Crystal record: Ti4PtCu (P4/mmm)

This crystal was derived from Ti4AuAg (P4/mmm) by replacing Au by Pt, then replacing Ag by Cu.

Method
We optimised the atoms and lattice with plane-wave r2SCAN, keeping the symmetry. For comparison we relaxed it with the hybrid HSE06, PBEsol and the machine-learned potential PET-OMat-S.

Computing times, on virtual CPUs of a shared Intel Xeon server
Method | k-points | One run
r2SCAN | 13×13×4 | 2.1 min on 1 CPU
PBEsol | 13×13×4 | 85 s on 1 CPU
r2SCAN+SOC | 13×13×4 | 2.6 min on 2 CPUs
HSE06 | 11×11×3 | 83 s on 4 CPUs
PET-OMat-S | n/a | under 1 s on 1 CPU
One run is the wall time to compute the 6-atom cell from scratch, at fixed geometry with those k-points, plus any analysis of its bands, orbitals and charges, which differs between methods.

HSE06 tends to make a metal's bands too wide and its moments too large, so a GGA is often nearer to measurement. The density of states is a broadened average over interpolated bands, and can be 20% or more from the value at the Fermi level itself.

Structure
data_Ti4PtCu
_symmetry_space_group_name_H-M 'P4/mmm'
_symmetry_Int_Tables_number 123
_cell_length_a 3.072
_cell_length_b 3.072
_cell_length_c 9.933
_cell_angle_alpha 90
_cell_angle_beta 90
_cell_angle_gamma 90
loop_
_atom_site_label
_atom_site_fract_x
_atom_site_fract_y
_atom_site_fract_z
Ti1 0 0 0.3359
Ti2 0.5 0.5 0.1597
Cu1 0 0 0
Pt1 0.5 0.5 0.5

Properties
Property | r2SCAN | HSE06 | PBEsol | PET-OMat-S
Formation energy (eV/atom) | −0.424 | −0.427 | −0.397 | −0.398
Volume per atom (Å³) | 15.63 | 15.64 | 15.27 | 15.81
Bulk modulus (GPa) | n/a | n/a | 152 | 134
Density of states at E_F (states/eV per atom) | 0.66 | 0.47 | 0.72 | n/a
Shear modulus (GPa) | n/a | n/a | 61 | 53
Debye temperature from elasticity (K) | n/a | n/a | 367 | 343
Highest phonon at Γ (cm⁻¹) | 315 | 326 | 315 | 313

It has no band gap in r2SCAN, and the states at the Fermi level are mainly Ti d. It has none in HSE06 either. The force field EAM disagrees on the shear modulus, giving 31 GPa.

Stability
At 0 K, r2SCAN finds no imaginary vibration at the zone centre.